Sr2LaMg3Pd6Hg3 (F222)

This crystal was modelled from SrMgPd2Zn (I-4m2) by replacing Zn by Hg, then replacing 33.3% of the Sr by La in an ordered pattern.

Method
Our DFT code relaxed the cell in r2SCAN, with our DFT code's soft PAW datasets, plane waves to 500 eV, Gaussian smearing of 0.1 eV. That geometry also served for the hybrid HSE06 (our DFT code). A copy was also relaxed with PBEsol (our DFT code).

Computing times, on virtual CPUs of a shared AMD EPYC server
Method | k-points | One run
r2SCAN (our DFT code) | 6×6×6 | 2.6 min on 2 CPUs
r2SCAN (VASP) | 6×6×6 | not given
PBEsol (our DFT code) | 6×6×6 | 3.3 min on 1 CPU
mBEEF (VASP) | 6×6×6 | not given
MS2 (VASP) | 6×6×6 | not given
HSE06 (our DFT code) | 6×6×6 | 2 min on 16 CPUs
One run is the wall time to compute the 15-atom cell from scratch, at fixed geometry with those k-points, plus any analysis of its bands, orbitals and charges, which differs between methods.

HSE06 tends to make a metal's bands too wide and its moments too large, so a GGA is often nearer to measurement. The density of states is a broadened average over interpolated bands, and can be 20% or more from the value at the Fermi level itself.

Structure
The crystal is orthorhombic (F222). Its primitive cell in POSCAR format:
Sr2LaMg3Pd6Hg3
1.0
-4.1945 -4.1945 0
-2.0973 -2.0973 6.276
-8.3758 4.1813 0
Mg Hg La Sr Pd
3 3 1 2 6
Direct
0.5836 0.5 0.8327
0.9164 0.5 0.1673
0.25 0.5 0.5
0.0826 0.5 0.8348
0.4174 0.5 0.1652
0.75 0.5 0.5
0 0 0
0.3326 0 0.3348
0.6674 0 0.6652
0.6053 0.7893 0
0.9413 0.7877 0.3263
0.2709 0.7877 0.6737
0.0554 0.2123 0.6737
0.3947 0.2107 0
0.7324 0.2123 0.3263

Stability
At 0 K, the machine-learned potential SevenNet-0 finds no imaginary vibration in a supercell of 60 atoms. Its r2SCAN energy of mixing from SrMgPd2Hg and LaMgPd2Hg in the I-4m2 structure is +4 meV/atom.

Properties
Property | Method and value
Formation energy (eV/atom) | r2SCAN gives −0.592, PBEsol gives −0.560
Volume per atom (Å³) | r2SCAN gives 22.04, PBEsol gives 21.47
Density of states within 0.4 eV of E_F (states/eV per atom) | r2SCAN gives 0.40, HSE06 gives 0.35, PBEsol gives 0.42

It has no band gap in r2SCAN. It has none in HSE06 either.